Computed properties of Co2LiCuO8 (Immm)

This crystal was derived from CoCuO4 (Cmmm; itself made from PdO2 by substitution) by replacing 50% of the Cu by Li in an ordered pattern.

PBEsol: plane-wave DFT (VASP), gave the structure
MACE-MPA-0: machine-learned potential, relaxed for itself

Computing times, on virtual CPUs of a shared server
Method | k-points | One run
PBEsol (VASP) | 7×7×7 | 3 min on 8 CPUs
MACE-MPA-0 | n/a | under 1 s on 1 CPU
One run is the wall time to compute the 12-atom cell from scratch, at fixed geometry with those k-points, plus any analysis of its bands, orbitals and charges, which differs between methods.

The density of states is a broadened average over interpolated bands, and can be 20% or more from the value at the Fermi level itself. PBEsol often misses the gap of magnetic compounds like this one. Bulk Co2LiCuO8 was computed with parallel spins. At its relaxed geometry under PBEsol, one antiparallel start ends about 90 meV per magnetic atom higher, and no other order was tried.

data_Co2LiCuO8
_symmetry_space_group_name_H-M 'Immm'
_symmetry_Int_Tables_number 71
_cell_length_a 5.66
_cell_length_b 6.071
_cell_length_c 6.35
_cell_angle_alpha 90
_cell_angle_beta 90
_cell_angle_gamma 90
loop_
_atom_site_label
_atom_site_fract_x
_atom_site_fract_y
_atom_site_fract_z
O1 0.2535 0.2079 0
O2 0 0.5 0.183
O3 0 0 0.3128
Co1 0.2371 0 0.5
Li1 0 0 0
Cu1 0.5 0 0

At 0 K, MACE-MPA-0 finds a vibration that is very soft or unstable. Its PBEsol energy of mixing from CoCuO4 and CoLiO4 in the Cmmm structure is −48 meV/atom.

Property | PBEsol | MACE-MPA-0
Formation energy (eV/atom) | −0.654 | n/a
Spin moment per atom (μB) | 0.42 | n/a
Volume per atom (Å³) | 9.09 | 9.76
Density of states within 0.4 eV of E_F (states/eV per atom) | 0.68 | n/a

It has no band gap in PBEsol, and the states at the Fermi level are mainly O p and Co d.